Mg8Sb3AsN2 (Amm2)

This crystal was built from Mg4Bi2N (I4/mmm) by replacing Bi by Sb, then replacing 25% of the Sb by As in an ordered pattern.

VASP relaxed the cell in r2SCAN, with PBE PAW potentials (N, Mg, As, Sb), a 520 eV cutoff, Gaussian smearing of 0.1 eV. That geometry also served for the hybrid HSE06 (VASP). A copy was also relaxed with PBEsol (VASP).

Computing times, on virtual CPUs of a shared Intel Xeon server
Method | k-points | One run
r2SCAN (VASP) | 6×6×6 | not given
r2SCAN (GPAW) | 6×6×6 | 22 min on 8 CPUs
PBEsol (VASP) | 6×6×6 | not given
r2SCAN+D4 (VASP) | 6×6×6 | not given
HSE06 (VASP) | 6×6×6 | not given
One run is the wall time to compute the 14-atom cell from scratch, at fixed geometry with those k-points, plus any analysis of its bands, orbitals and charges, which differs between methods. HSE06 (VASP) takes its exact exchange from every second k-point along each axis.

HSE06 tends to make a metal's bands too wide and its moments too large, so a GGA is often nearer to measurement. The density of states is a broadened average over interpolated bands, and can be 20% or more from the value at the Fermi level itself.

data_Mg8Sb3AsN2
_symmetry_space_group_name_H-M 'Amm2'
_symmetry_Int_Tables_number 38
_cell_length_a 6.031
_cell_length_b 6.027
_cell_length_c 14.393
_cell_angle_alpha 90
_cell_angle_beta 90
_cell_angle_gamma 90
loop_
_atom_site_label
_atom_site_fract_x
_atom_site_fract_y
_atom_site_fract_z
N1 0 0 0.999
N2 0.5 0 0.5016
Mg1 0.2456 0.2526 0.003
Mg2 0 0 0.8438
Mg3 0.5 0 0.354
Mg4 0.5 0 0.6497
Mg5 0 0 0.1486
As1 0 0 0.6433
Sb1 0.5 0 0.1539
Sb2 0.5 0 0.848
Sb3 0 0 0.3461

At 0 K, the machine-learned potential PET-OMAD-S finds it unstable, with imaginary vibration at the zone centre (down to 63i cm⁻¹). Its r2SCAN energy of mixing from Mg4Sb2N and Mg4As2N in the I4/mmm structure is +12 meV/atom.

Formation energy (eV/atom): r2SCAN gives −0.620, PBEsol gives −0.541
Volume per atom (Å³): r2SCAN gives 18.68, PBEsol gives 18.60
Density of states within 0.4 eV of E_F (states/eV per atom): r2SCAN gives 0.39, HSE06 gives 0.34, PBEsol gives 0.39

It has no band gap in r2SCAN. It has none in HSE06 either.